Relaxed structures: AgAuTe

A uniaxial stress strained AgAuTe along [001]. Positive strain is tensile. Indices refer to the conventional cell of the ordered crystal (Cmcm). The atoms and the rest of the lattice relaxed, so that the only stress is the imposed one.

AgAuTe (Cmcm), -1.5% uniaxial strain along [001], relaxed in PBEsol (VASP):
{"group": "Cmcm", "cell": {"a": 4.419, "b": 8.599, "c": 7.67}, "sites": [["Ag", "4a", 0, 0, 0], ["Au", "4c", 0, 0.465, 0.75], ["Te", "4c", 0, 0.2212, 0.25]]}

AgAuTe (Cmcm), -3% uniaxial strain along [001], relaxed in PBEsol (VASP):
{"group": "Cmcm", "cell": {"a": 4.435, "b": 8.6, "c": 7.553}, "sites": [["Ag", "4a", 0, 0, 0], ["Au", "4c", 0, 0.4606, 0.75], ["Te", "4c", 0, 0.2249, 0.25]]}

AgAuTe (Cmcm), -4.5% uniaxial strain along [001], relaxed in PBEsol (VASP):
{"group": "Cmcm", "cell": {"a": 4.451, "b": 8.607, "c": 7.437}, "sites": [["Ag", "4a", 0, 0, 0], ["Au", "4c", 0, 0.4569, 0.75], ["Te", "4c", 0, 0.2279, 0.25]]}

AgAuTe (Cmcm), -4.5% uniaxial strain along [001], other dimensions held, relaxed in PBEsol (VASP):
{"group": "Cmcm", "cell": {"a": 4.403, "b": 8.592, "c": 7.437}, "sites": [["Ag", "4a", 0, 0, 0], ["Au", "4c", 0, 0.4566, 0.75], ["Te", "4c", 0, 0.2298, 0.25]]}
